Relaxed structures: TiAgAl2

One point defect at a time was put into TiAgAl2: Ti-on-Al antisite; Ti vacancy; Ti-on-Ag antisite. The perfect cell has 32 atoms. Its lattice was held, and the atoms relaxed.

TiAgAl2 (P4/mmm), relaxed in r2SCAN:
{"group": "P4/mmm", "cell": {"a": 2.884, "c": 7.748}, "sites": [["Ag", "1a", 0, 0, 0], ["Al", "2h", 0.5, 0.5, 0.2519], ["Ti", "1b", 0, 0, 0.5]]}

A neutral Ti-on-Al antisite in TiAgAl2 (P4/mmm), 32-atom cell, relaxed in r2SCAN:
{"group": "I4mm", "cell": {"a": 8.157, "c": 15.496}, "sites": [["Ag", "8d", 0, 0.2476, 0.0001], ["Ag", "8d", 0, 0.2541, 0.5015], ["Al", "2a", 0, 0, 0.1269], ["Al", "2a", 0, 0, 0.6207], ["Al", "2a", 0, 0, 0.8758], ["Al", "4b", 0, 0.5, 0.1261], ["Al", "4b", 0, 0.5, 0.3741], ["Al", "8c", 0.2491, 0.2491, 0.3741], ["Al", "8c", 0.2496, 0.2496, 0.1253], ["Ti", "2a", 0, 0, 0.3733], ["Ti", "8d", 0, 0.2453, 0.749], ["Ti", "8d", 0, 0.2492, 0.2506]]}

A neutral Ti-on-Al antisite in TiAgAl2 (P4/mmm), 32-atom cell, relaxed in PBEsol:
{"group": "I4mm", "cell": {"a": 8.118, "c": 15.384}, "sites": [["Ag", "8d", 0, 0.248, 0.0001], ["Ag", "8d", 0, 0.2534, 0.5014], ["Al", "2a", 0, 0, 0.1265], ["Al", "2a", 0, 0, 0.6208], ["Al", "2a", 0, 0, 0.8764], ["Al", "4b", 0, 0.5, 0.1258], ["Al", "4b", 0, 0.5, 0.3745], ["Al", "8c", 0.2485, 0.2485, 0.3746], ["Al", "8c", 0.2499, 0.2499, 0.1251], ["Ti", "2a", 0, 0, 0.3722], ["Ti", "8d", 0, 0.2454, 0.7493], ["Ti", "8d", 0, 0.2492, 0.2505]]}

A neutral Ti vacancy in TiAgAl2 (P4/mmm), 32-atom cell, relaxed in r2SCAN:
{"group": "I4/mmm", "cell": {"a": 8.157, "c": 15.496}, "sites": [["Ag", "4d", 0, 0.5, 0.25], ["Ag", "4e", 0, 0, 0.2523], ["Ag", "8f", 0.25, 0.25, 0.25], ["Al", "16n", 0, 0.2463, 0.1231], ["Al", "16n", 0, 0.2515, 0.3757], ["Ti", "2b", 0, 0, 0.5], ["Ti", "4c", 0, 0.5, 0], ["Ti", "8h", 0.2485, 0.2485, 0]]}

A neutral Ti vacancy in TiAgAl2 (P4/mmm), 32-atom cell, relaxed in PBEsol:
{"group": "I4/mmm", "cell": {"a": 8.118, "c": 15.384}, "sites": [["Ag", "4d", 0, 0.5, 0.25], ["Ag", "4e", 0, 0, 0.2517], ["Ag", "8f", 0.25, 0.25, 0.25], ["Al", "16n", 0, 0.246, 0.1229], ["Al", "16n", 0, 0.2513, 0.3754], ["Ti", "2b", 0, 0, 0.5], ["Ti", "4c", 0, 0.5, 0], ["Ti", "8h", 0.2488, 0.2488, 0]]}

A neutral Ti-on-Ag antisite in TiAgAl2 (P4/mmm), 32-atom cell, relaxed in r2SCAN:
{"group": "I4/mmm", "cell": {"a": 8.157, "c": 15.496}, "sites": [["Ag", "2b", 0, 0, 0.5], ["Ag", "4c", 0, 0.5, 0], ["Ag", "8h", 0.2482, 0.2482, 0.5], ["Al", "16n", 0, 0.2457, 0.3724], ["Al", "16n", 0, 0.2513, 0.1236], ["Ti", "2a", 0, 0, 0], ["Ti", "4d", 0, 0.5, 0.25], ["Ti", "4e", 0, 0, 0.2441], ["Ti", "8f", 0.25, 0.25, 0.25]]}

A neutral Ti-on-Ag antisite in TiAgAl2 (P4/mmm), 32-atom cell, relaxed in PBEsol:
{"group": "I4/mmm", "cell": {"a": 8.118, "c": 15.384}, "sites": [["Ag", "2b", 0, 0, 0.5], ["Ag", "4c", 0, 0.5, 0], ["Ag", "8h", 0.2482, 0.2482, 0.5], ["Al", "16n", 0, 0.2458, 0.3726], ["Al", "16n", 0, 0.2514, 0.1234], ["Ti", "2a", 0, 0, 0], ["Ti", "4d", 0, 0.5, 0.25], ["Ti", "4e", 0, 0, 0.2439], ["Ti", "8f", 0.25, 0.25, 0.25]]}
